TlGa3Al2As6 (P3m1)

TlGa3Al2As6 was built from InGa3Al2P6 (P3m1; itself made from AlP by substitution) by replacing In by Tl, then replacing P by As.

Method
r2SCAN: meta-GGA DFT (our DFT code), gave the structure
HSE06: hybrid DFT (VASP), relaxed for itself
PBEsol: plane-wave DFT (our DFT code), relaxed for itself

Computing times, on virtual CPUs of a shared AMD EPYC server
Method | k-points | One run
r2SCAN (our DFT code) | 8×8×1 | 40 s on 1 CPU
PBEsol (our DFT code) | 8×8×1 | 30 s on 1 CPU
HLE17 (VASP) | 8×8×1 | not given
r2SCAN+rVV10 (VASP) | 8×8×1 | not given
HISS (our DFT code) | 4×4×1 | 1.8 min on 1 CPU
HSE06 (VASP) | 4×4×1 | not given
One run is the wall time to compute the 12-atom cell from scratch, at fixed geometry with those k-points, plus any analysis of its bands, orbitals and charges, which differs between methods. Semilocal runs correct the energies, forces and stresses of HISS (our DFT code) and HSE06 (VASP) for a coarse k-mesh, and a single run's time leaves them out.

Spin-orbit coupling is left out of the properties listed below, though the crystal holds Tl. The HSE06 k-mesh is coarse, which can put its gap about 0.1 eV off.

Structure
data_TlGa3Al2As6
_symmetry_space_group_name_H-M 'P3m1'
_symmetry_Int_Tables_number 156
_cell_length_a 4.057
_cell_length_b 4.057
_cell_length_c 20.174
_cell_angle_alpha 90
_cell_angle_beta 90
_cell_angle_gamma 120
loop_
_atom_site_label
_atom_site_fract_x
_atom_site_fract_y
_atom_site_fract_z
Al1 0 0 0.9913
Al2 0.3333 0.6667 0.8292
As1 0 0 0.1125
As2 0.3333 0.6667 0.3021
As3 0 0 0.4643
As4 0.3333 0.6667 0.6268
As5 0 0 0.7893
As6 0.3333 0.6667 0.9516
Ga1 0 0 0.3418
Ga2 0.3333 0.6667 0.5045
Ga3 0 0 0.6672
Tl1 0.3333 0.6667 0.1694

Properties
Property | r2SCAN | HSE06 | PBEsol
Band gap (eV) | 0.22 | 0.61 | 0.00
Formation energy (eV/atom) | −0.390 | −0.405 | −0.241
Volume per atom (Å³) | 23.97 | 23.99 | 23.87
Bulk modulus (GPa) | n/a | n/a | 64
Harmonic-mean electron mass (m_e) | n/a | 0.065 | n/a
Harmonic-mean hole mass (m_e) | n/a | 0.18 | n/a

The r2SCAN gap is so narrow that the bands may be crossed or inverted. The hybrid HISS in our DFT code disagrees on the band gap, giving 0.98 eV.

Stability
At 0 K, r2SCAN finds no imaginary vibration at the zone centre.